Computed properties of HfZrB4 (Immm)

HfZrB4 was built from HfB2 (P6/mmm) by replacing 50% of the Hf by Zr in an ordered pattern.

The geometry is from PBE (GPAW, 550 eV cutoff) under symmetry constraints. Values from the machine-learned potential PET-MAD-S 1.6 follow a separate relaxation.

Computing times, on virtual CPUs of a shared server
Method | k-points | One run
PBE (GPAW) | 13×13×13 | 3.4 min on 8 CPUs
revTPSS (VASP) | 13×13×13 | not given
PET-MAD-S 1.6 | n/a | under 1 s on 1 CPU
One run is the wall time to compute the 6-atom cell from scratch, at fixed geometry with those k-points, plus any analysis of its bands, orbitals and charges, which differs between methods.

The plasma energy is the unscreened one, from the bands' slopes on the Fermi surface, which was sampled on a fine grid of its own, and not on the k-mesh. It is not the plasmon's energy, which is shifted by transitions between bands. Among metals that have been measured, Drude fits to optical data mostly come within 10% of such values for simple and noble metals. They are up to about 40% lower for transition metals and their compounds, and lower still for strongly correlated ones. The mean over directions is a root mean square. Spin-orbit coupling can matter with Hf: in tests on metals with 5d elements, it lowered the plasma energy by 5% typically and 17% at most. The product ρλ of resistivity and mean free path follows from the Fermi surface alone, which was sampled on a fine grid of its own, and not on the k-mesh. It assumes one mean free path λ for all electrons, and gives neither ρ nor λ by itself. The smaller it is, the less resistivity a thin film's or wire's surfaces add. As a guide to real films it is rough: among metals that have been measured, fits to resistivity against thickness match it for some, and are larger for most, at times tenfold. The mean over directions is a harmonic one. Spin-orbit coupling can matter with Hf: in tests on W and Pt, it raised ρλ by 10 to 25%.

The crystal is orthorhombic (Immm). Its primitive cell in extended XYZ format, in Å:
6
Lattice="3.157 0 0 -1.5785 2.7347 3.5148 -1.5785 -2.7347 3.5148" pbc="T T T"
B -1.578 -0.912 5.27
B 1.578 -0.912 1.76
B 1.578 0.912 1.76
B -1.578 0.912 5.27
Zr 0 0 0
Hf 0 0 3.515

Property | PBE | PET-MAD-S 1.6
Formation energy (eV/atom) | −1.021 | −1.080
Volume per atom (Å³) | 10.12 | 10.03
Drude plasma energy (mean over directions), in eV | 4.45 | n/a
Resistivity times mean free path, ρλ (mean over directions), in 10⁻¹⁶ Ω m² | 23.4 | n/a

It has no band gap in PBE, and the states at the Fermi level are mainly Zr d and Hf d.

The measured lattice constant a is 3.147 Å (Hill, 2015; on samples of about this composition whose sites are disordered), while PBE gives 3.157 Å for the parent's cell size. The measured lattice constant c is 3.491 Å (Hill, 2015; on samples of about this composition whose sites are disordered), while PBE gives 3.515 Å for the parent's cell size.

At 0 K, PET-MAD-S 1.6 finds no imaginary vibration in a supercell of 48 atoms.